Relaxed structures: CoNi2Si6

Shear strain was applied to CoNi2Si6 between [001] and [100]. The strain is the decrease of the right angle between them, in hundredths of a radian. Indices refer to the conventional cell of the ordered crystal (I4/mmm). On the cubic axes of the simpler crystal in which Co and Ni aren't told apart, [001] is of the type <100> and [100] is of the type <110>. Only the atoms relaxed in the strained cells.

CoNi2Si6 (I4/mmm), relaxed in r2SCAN+rVV10 (VASP):
{"group": "I4/mmm", "cell": {"a": 3.767, "c": 16.045}, "sites": [["Co", "2a", 0, 0, 0], ["Ni", "4e", 0, 0, 0.3324], ["Si", "4d", 0, 0.5, 0.25], ["Si", "8g", 0, 0.5, 0.0816]]}

CoNi2Si6 (I4/mmm), +2.25% shear strain between [001] and [100], relaxed in PBE (VASP):
{"group": "C2/m", "cell": {"a": 16.556, "b": 3.819, "c": 3.82, "beta": 102.05}, "sites": [["Co", "2a", 0, 0, 0], ["Ni", "4i", 0.1674, 0.5, 0.6675], ["Si", "4i", 0.0814, 0.5, 0.0846], ["Si", "4i", 0.0814, 0, 0.5774], ["Si", "4i", 0.25, 0.5, 0.246]]}

CoNi2Si6 (I4/mmm), +4.5% shear strain between [001] and [100], relaxed in PBE (VASP):
{"group": "C2/m", "cell": {"a": 16.475, "b": 3.819, "c": 3.82, "beta": 100.82}, "sites": [["Co", "2a", 0, 0, 0], ["Ni", "4i", 0.1674, 0.5, 0.6678], ["Si", "4i", 0.0814, 0.5, 0.0881], ["Si", "4i", 0.0814, 0, 0.5733], ["Si", "4i", 0.25, 0.5, 0.2422]]}

CoNi2Si6 (I4/mmm), +6.75% shear strain between [001] and [100], relaxed in PBE (VASP):
{"group": "C2/m", "cell": {"a": 16.395, "b": 3.819, "c": 3.821, "beta": 99.58}, "sites": [["Co", "2a", 0, 0, 0], ["Ni", "4i", 0.1674, 0.5, 0.668], ["Si", "4i", 0.0813, 0.5, 0.0917], ["Si", "4i", 0.0814, 0, 0.5691], ["Si", "4i", 0.2499, 0.5, 0.2382]]}

CoNi2Si6 (I4/mmm), +6.75% shear strain between [001] and [100], relaxed in r2SCAN+rVV10 (VASP):
{"group": "C2/m", "cell": {"a": 16.241, "b": 3.767, "c": 3.769, "beta": 99.52}, "sites": [["Co", "2a", 0, 0, 0], ["Ni", "4i", 0.1675, 0.5, 0.6681], ["Si", "4i", 0.0814, 0.5, 0.092], ["Si", "4i", 0.0815, 0, 0.5691], ["Si", "4i", 0.25, 0.5, 0.238]]}
